Relaxed structures: SrNbO3

Biaxial strain was applied to SrNbO3 in the (001) plane. Positive strain is tensile. Indices refer to the conventional cell of the ordered crystal (Pm-3m). The atoms and the rest of the lattice relaxed, so that the only stress is the imposed one.

SrNbO3 (Pm-3m), unstable to distortion according to a learned potential, relaxed in PBE (GPAW):
{"group": "Pm-3m", "cell": {"a": 4.056}, "sites": [["Nb", "1a", 0, 0, 0], ["O", "3d", 0, 0, 0.5], ["Sr", "1b", 0.5, 0.5, 0.5]]}

SrNbO3 (Pm-3m), -0.75% biaxial strain in the (001) plane, relaxed in PBE (GPAW):
{"group": "P4/mmm", "cell": {"a": 4.025, "c": 4.075}, "sites": [["Nb", "1a", 0, 0, 0], ["O", "1b", 0, 0, 0.5], ["O", "2f", 0, 0.5, 0], ["Sr", "1d", 0.5, 0.5, 0.5]]}

SrNbO3 (Pm-3m), -1.5% biaxial strain in the (001) plane, relaxed in PBE (GPAW):
{"group": "P4/mmm", "cell": {"a": 3.995, "c": 4.095}, "sites": [["Nb", "1a", 0, 0, 0], ["O", "1b", 0, 0, 0.5], ["O", "2f", 0, 0.5, 0], ["Sr", "1d", 0.5, 0.5, 0.5]]}

SrNbO3 (Pm-3m), -2.25% biaxial strain in the (001) plane, relaxed in PBE (GPAW):
{"group": "P4/mmm", "cell": {"a": 3.964, "c": 4.115}, "sites": [["Nb", "1a", 0, 0, 0], ["O", "1b", 0, 0, 0.5], ["O", "2f", 0, 0.5, 0], ["Sr", "1d", 0.5, 0.5, 0.5]]}

SrNbO3 (Pm-3m), -2.25% biaxial strain in the (001) plane, other dimensions held, relaxed in PBE (GPAW):
{"group": "P4/mmm", "cell": {"a": 3.964, "c": 4.056}, "sites": [["Nb", "1a", 0, 0, 0], ["O", "1b", 0, 0, 0.5], ["O", "2f", 0, 0.5, 0], ["Sr", "1d", 0.5, 0.5, 0.5]]}
